Relaxed structures: WMo3SSe7

Sheets with different numbers of (100) layers were taken from layered WMo3SSe7, stacked as in the bulk. Indices refer to the conventional cell of the ordered crystal (Cm). Each sheet stands free in vacuum, and its atoms and in-plane lattice relaxed.

WMo3SSe7 (Cm), relaxed in r2SCAN+D3(BJ) (VASP):
{"group": "Cm", "cell": {"a": 13.069, "b": 3.288, "c": 11.384, "beta": 98.21}, "sites": [["Mo", "2a", 0, 0, 0.6695], ["Mo", "2a", 0.0001, 0.5, 0.9142], ["Mo", "2a", 0.0026, 0, 0.1654], ["S", "2a", 0.1163, 0, 0.8523], ["Se", "2a", 0.1295, 0.5, 0.6082], ["Se", "2a", 0.1304, 0.5, 0.1009], ["Se", "2a", 0.1309, 0, 0.355], ["Se", "2a", 0.369, 0.5, 0.8125], ["Se", "2a", 0.3725, 0, 0.5625], ["Se", "2a", 0.3736, 0, 0.062], ["Se", "2a", 0.3745, 0.5, 0.3127], ["W", "2a", 0.0027, 0.5, 0.4185]]}

WMo3SSe7 (Cm), relaxed in PBE+D3(BJ) (GPAW):
{"group": "Cm", "cell": {"a": 12.74, "b": 3.266, "c": 11.305, "beta": 98.4}, "sites": [["Mo", "2a", 0.0001, 0, 0.6696], ["Mo", "2a", 0.0006, 0.5, 0.9143], ["Mo", "2a", 0.0026, 0, 0.1654], ["S", "2a", 0.1207, 0, 0.8532], ["Se", "2a", 0.134, 0.5, 0.6092], ["Se", "2a", 0.1349, 0.5, 0.1019], ["Se", "2a", 0.1355, 0, 0.3556], ["Se", "2a", 0.3646, 0.5, 0.812], ["Se", "2a", 0.3678, 0, 0.562], ["Se", "2a", 0.3691, 0, 0.0609], ["Se", "2a", 0.3696, 0.5, 0.3114], ["W", "2a", 0.0025, 0.5, 0.4184]]}

A sheet of WMo3SSe7 (Cm), 1 layer, relaxed in r2SCAN+D3(BJ) (VASP):
12
Lattice="11.3803 0 0 0 3.2879 0 0 0 16.4188" pbc="T T F"
Se 1.898 0 6.506
Se 7.584 0 6.589
Se 4.747 1.644 6.557
Se 10.429 1.644 6.571
Mo 3.766 0 8.206
Mo 9.501 0 8.245
Mo 0.975 1.644 8.199
W 6.622 1.644 8.25
S 1.896 0 9.702
Se 7.585 0 9.914
Se 4.695 1.644 9.891
Se 10.481 1.644 9.898

A sheet of WMo3SSe7 (Cm), 1 layer, relaxed in PBE+D3(BJ) (GPAW):
12
Lattice="11.3019 0 0 0 3.2657 0 0 0 16.4188" pbc="T T F"
Se 1.884 0 6.492
Se 4.712 1.633 6.539
Se 7.535 0 6.568
Se 10.357 1.633 6.554
Mo 3.74 0 8.207
Mo 9.435 0 8.245
Mo 0.967 1.633 8.201
W 6.578 1.633 8.25
S 1.881 0 9.717
Se 7.537 0 9.933
Se 4.661 1.633 9.909
Se 10.409 1.633 9.914

A sheet of WMo3SSe7 (Cm), 2 layers, relaxed in r2SCAN+D3(BJ) (VASP):
24
Lattice="11.3798 0 0 0 3.2879 0 0 0 22.7303" pbc="T T F"
Se 1.899 0 6.421
Se 7.588 0 6.488
Se 4.745 1.644 6.464
Se 10.437 1.644 6.477
Mo 3.768 0 8.116
Mo 9.504 0 8.147
Mo 0.979 1.644 8.113
W 6.625 1.644 8.149
S 1.899 0 9.618
Se 7.588 0 9.811
Se 4.704 1.644 9.794
Se 10.478 1.644 9.802
Se 2.825 1.644 12.911
Se 5.679 0 12.964
Se 11.366 0 12.978
Se 8.52 1.644 12.997
Mo 1.909 0 14.606
Mo 4.696 1.644 14.61
W 7.555 0 14.655
Mo 10.436 1.644 14.651
S 2.83 1.644 16.108
Se 0.035 0 16.304
Se 5.627 0 16.293
Se 8.518 1.644 16.318

A sheet of WMo3SSe7 (Cm), 2 layers, relaxed in PBE+D3(BJ) (GPAW):
24
Lattice="11.3009 0 0 0 3.2655 0 0 0 22.7303" pbc="T T F"
Se 1.884 0 6.491
Se 7.538 0 6.547
Se 4.707 1.633 6.528
Se 10.366 1.633 6.542
Mo 3.741 0 8.201
Mo 9.437 0 8.227
Mo 0.97 1.633 8.2
W 6.581 1.633 8.229
S 1.884 0 9.718
Se 7.538 0 9.908
Se 4.671 1.633 9.891
Se 10.403 1.633 9.898
Se 2.803 1.633 12.814
Se 5.638 0 12.864
Se 11.289 0 12.88
Se 8.465 1.633 12.896
Mo 1.896 0 14.527
Mo 4.663 1.633 14.527
W 7.505 0 14.573
Mo 10.364 1.633 14.569
S 2.81 1.633 16.041
Se 0.035 0 16.239
Se 5.585 0 16.227
Se 8.464 1.633 16.256
